Tetragonal Zn4PtSeTe4 from first principles

This crystal was derived from Pb4SnSeTe4 (P4mm; itself made from PbTe by substitution) by replacing Pb by Zn, then replacing Sn by Pt.

Method
We optimised the atoms and lattice with plane-wave PBE in GPAW, keeping the symmetry. For comparison we relaxed it with the machine-learned potential PET-MAD-S 1.6.

Computing times, on virtual CPUs of a shared server
Method | k-points | One run
PBE (GPAW) | 8×8×2 | 2.3 min on 4 CPUs
MS2 (VASP) | 8×8×2 | not given
PET-MAD-S 1.6 | n/a | under 1 s on 1 CPU
One run is the wall time to compute the 10-atom cell from scratch, at fixed geometry with those k-points, plus any analysis of its bands, orbitals and charges, which differs between methods.

An atom moved by 1.2 Å as the cell relaxed, so its bonds may not be those that it was built with. A machine-learned potential finds that this structure, once disturbed, distorts and gains at least 203 meV per atom. The density of states is a broadened average over interpolated bands, and can be 20% or more from the value at the Fermi level itself.

Properties
Method | Formation energy (eV/atom) | Volume per atom (Å³) | Density of states at E_F (states/eV per atom)
PBE | −0.065 | 24.25 | 0.36
PET-MAD-S 1.6 | −0.102 | 24.11 | n/a

It has no band gap in PBE. With 10×10×3 k-points in place of 8×8×2, PBE gives a density of states at E_F of 0.39 states/eV per atom.

Stability
At 0 K, PET-MAD-S 1.6 finds it unstable, with imaginary vibration at the zone centre (down to 53i cm⁻¹).

Structure
The crystal is tetragonal (P4mm). Its primitive cell in POSCAR format:
Zn4PtSeTe4
1.0
3.9019 0 0
0 3.9019 0
0 0 15.9251
Se Pt Te Zn
1 1 4 4
Direct
0.5 0.5 0.5536
0 0 0.7438
0.5 0.5 0.1416
0.5 0.5 0.3693
0.5 0.5 0.7429
0.5 0.5 0.9467
0 0 0.9066
0 0 0.1774
0 0 0.3373
0 0 0.5807